Crystal record: NaCd2GaSeS3 (Cm)

NaCd2GaSeS3 was modelled from NaCd2GaS4 (I-42m) by replacing 25% of the S by Se in an ordered pattern.

Method
We optimised the atoms and lattice with plane-wave r2SCAN, keeping the symmetry. We then ran the hybrid HSE06 on the result. For comparison we relaxed it with PBEsol.

Computing times, on virtual CPUs of a shared AMD EPYC server
Method | k-points | One run
r2SCAN | 6×6×6 | 2.3 min on 1 CPU
PBEsol | 6×6×6 | 78 s on 1 CPU
HSE06 | 3×3×3 | 80 s on 1 CPU
One run is the wall time to compute the 8-atom cell from scratch, at fixed geometry with those k-points, plus any analysis of its bands, orbitals and charges, which differs between methods.

The formation energy's elemental references include the S8 molecule.

Structure
{"space_group": "Cm (No. 8)", "abc_angstrom": [8.658, 8.734, 6.787], "angles": [90, 128.68, 90], "sites": [["Na", "2a", 0.0023, 0, 0.9792], ["Se", "2a", 0.8452, 0, 0.2398], ["S", "4b", 0.3765, 0.2179, 0.7604], ["S", "2a", 0.4008, 0, 0.2473], ["Ga", "2a", 0.4924, 0, 0.9976], ["Cd", "4b", 0.0032, 0.2555, 0.5076]]}

Properties
Band gap (eV): r2SCAN gives 2.03, HSE06 gives 2.55, PBEsol gives 1.47
Formation energy (eV/atom): r2SCAN gives −0.953, PBEsol gives −0.769
Volume per atom (Å³): r2SCAN gives 25.04, PBEsol gives 24.59
Mean static permittivity: r2SCAN gives 8.5, PBEsol gives 9.1
Bulk modulus (GPa): PBEsol gives 48
Harmonic-mean electron mass (m_e): r2SCAN gives 0.194, PBEsol gives 0.164

In r2SCAN the gap is direct; the valence edge is mainly S p and Se p; the conduction edge is mainly Cd s and S s.

Stability
At 0 K, r2SCAN finds no imaginary vibration at the zone centre.